Au2ZnHfS4 (I-42m)

Au2ZnHfS4 was built from Au2ZnSnSe4 (I-4; itself made from Cu2ZnSnSe4 by substitution) by rearranging the Sn and Au atoms into a pattern of space group I-42m, then replacing Se by S, then replacing Sn by Hf.

Structure relaxed by r2SCAN in our DFT code. Also run on that structure: the hybrid HSE06 (our DFT code). Relaxed separately: PBEsol (Quantum ESPRESSO).

Computing times, on virtual CPUs of a shared Intel Xeon (Granite Rapids) server
Method | k-points | One run
r2SCAN (our DFT code) | 6×6×6 | 3.3 min on 1 CPU
r2SCAN (GPAW) | 6×6×6 | not given
PBEsol (Quantum ESPRESSO) | 6×6×6 | not given
mBJ (VASP) | 6×6×6 | not given
HSE06 (our DFT code) | 4×4×4 | 4.9 min on 2 CPUs
One run is the wall time to compute the 8-atom cell from scratch, at fixed geometry with those k-points, plus any analysis of its bands, orbitals and charges, which differs between methods.

A machine-learned potential finds that this structure, once disturbed, distorts and gains at least 91 meV per atom. The formation energy's elemental references include the S8 molecule.

Band gap (eV): r2SCAN gives 1.34, HSE06 gives 1.96, PBEsol gives 0.92
Formation energy (eV/atom): r2SCAN gives −0.710, PBEsol gives −0.585
Volume per atom (Å³): r2SCAN gives 22.34, PBEsol gives 21.74
Harmonic-mean electron mass (m_e): r2SCAN gives 0.446

In r2SCAN the gap is indirect; the valence edge is mainly S p and Au d.

At 0 K, the machine-learned potential PET-MAD-S 1.6 finds it unstable, with imaginary vibration at the zone centre (down to 51i cm⁻¹).

The crystal is tetragonal (I-42m). Its primitive cell in POSCAR format:
Au2ZnHfS4
1.0
-2.8222 2.8222 5.6086
2.8222 -2.8222 5.6086
2.8222 2.8222 -5.6086
Zn S Au Hf
1 4 2 1
Direct
0.75 0.25 0.5
0.6208 0.6109 0.5
0.1109 0.1208 0.5
0.8792 0.3792 0.9901
0.3891 0.8891 0.0099
0.5 0.5 0
0 0 0
0.25 0.75 0.5

Hf has 4 S at 2.41 Å; Zn has 4 S at 2.35 Å; Au has 4 S at 2.50 Å.